Relaxed structures: Na3SbSe4

In Na3SbSe4, one Se atom in 16 was replaced by P, S or As. All runs used one cell of 32 atoms, in which the atoms and the lattice relaxed.

P substituting for Se in Na3SbSe4 (I-43m), 1 in 16, spin-polarized, relaxed in PBEsol:
32
Lattice="7.3539 -7.3381 0.0251 -7.3614 -0.0327 7.3884 -0.0437 -7.3567 -7.3994" pbc="T T T"
Se 5.837 -13.252 -6.013
Se 1.415 -8.707 -5.904
Na 3.463 -7.358 -3.755
Sb 3.63 -11.052 -3.692
Na -0.233 -7.354 -3.741
Na -0.035 -11.029 -3.628
Na -0.032 -3.685 -3.532
Se -2.361 -5.279 -2.319
Se 2.204 -9.668 -2.176
P 1.338 -13.336 -1.539
Se 1.405 -5.914 -1.523
Se -1.428 -8.865 -1.398
Se 5.916 -8.916 -1.346
Na -3.714 -7.37 -0.072
Na 3.689 -7.353 -0.083
Na -3.553 -11.045 0.009
Sb -0.008 -7.343 -0.019
Na -3.521 -3.695 -0.014
Na 0.113 -11.049 0.132
Na 0.158 -3.654 0.136
Se -1.476 -5.894 1.387
Se 1.455 -8.722 1.464
Se -5.149 -5.054 2.194
Se 2.204 -5.043 2.198
Se -2.244 -9.609 2.329
Se -2.215 -2.224 2.292
Na 3.49 -7.347 3.57
Na -0.211 -7.406 3.702
Sb -3.678 -3.679 3.702
Se -2.216 -5.188 5.101
Se -5.088 -2.205 5.186
Sb 0.026 -7.351 7.34

S substituting for Se in Na3SbSe4 (I-43m), 1 in 16, relaxed in PBEsol:
{"group": "R3m", "cell": {"a": 10.514, "c": 25.316}, "sites": [["Na", "9b", 0.0035, 0.5018, 0.251], ["Na", "9b", 0.0053, 0.5026, 0.0015], ["Na", "9b", 0.0054, 0.5027, 0.5018], ["Na", "9b", 0.0134, 0.5067, 0.7535], ["S", "3a", 0, 0, 0.0928], ["Sb", "3a", 0, 0, 0.247], ["Sb", "3a", 0, 0, 0.4982], ["Sb", "3a", 0, 0, 0.7496], ["Sb", "3a", 0, 0, 0.9997], ["Se", "3a", 0, 0, 0.3454], ["Se", "3a", 0, 0, 0.5969], ["Se", "3a", 0, 0, 0.8483], ["Se", "9b", 0.073, 0.5365, 0.6348], ["Se", "9b", 0.0733, 0.5366, 0.8817], ["Se", "9b", 0.0738, 0.5369, 0.1326], ["Se", "9b", 0.074, 0.537, 0.3838]]}

As substituting for Se in Na3SbSe4 (I-43m), 1 in 16, spin-polarized, relaxed in PBEsol:
{"group": "R3m", "cell": {"a": 10.397, "c": 25.863}, "sites": [["As", "3a", 0, 0, 0.8998], ["Na", "9b", 0.0056, 0.5028, 0.7507], ["Na", "9b", 0.0057, 0.5029, 0.0025], ["Na", "9b", 0.0116, 0.5058, 0.2536], ["Na", "9b", 0.167, 0.334, 0.8324], ["Sb", "3a", 0, 0, 0.2493], ["Sb", "3a", 0, 0, 0.4973], ["Sb", "3a", 0, 0, 0.7492], ["Sb", "3a", 0, 0, 0.9982], ["Se", "3a", 0, 0, 0.1525], ["Se", "3a", 0, 0, 0.4], ["Se", "3a", 0, 0, 0.6522], ["Se", "9b", 0.1999, 0.3999, 0.9464], ["Se", "9b", 0.2031, 0.4062, 0.701], ["Se", "9b", 0.2031, 0.4063, 0.1972], ["Se", "9b", 0.2035, 0.4071, 0.4502]]}
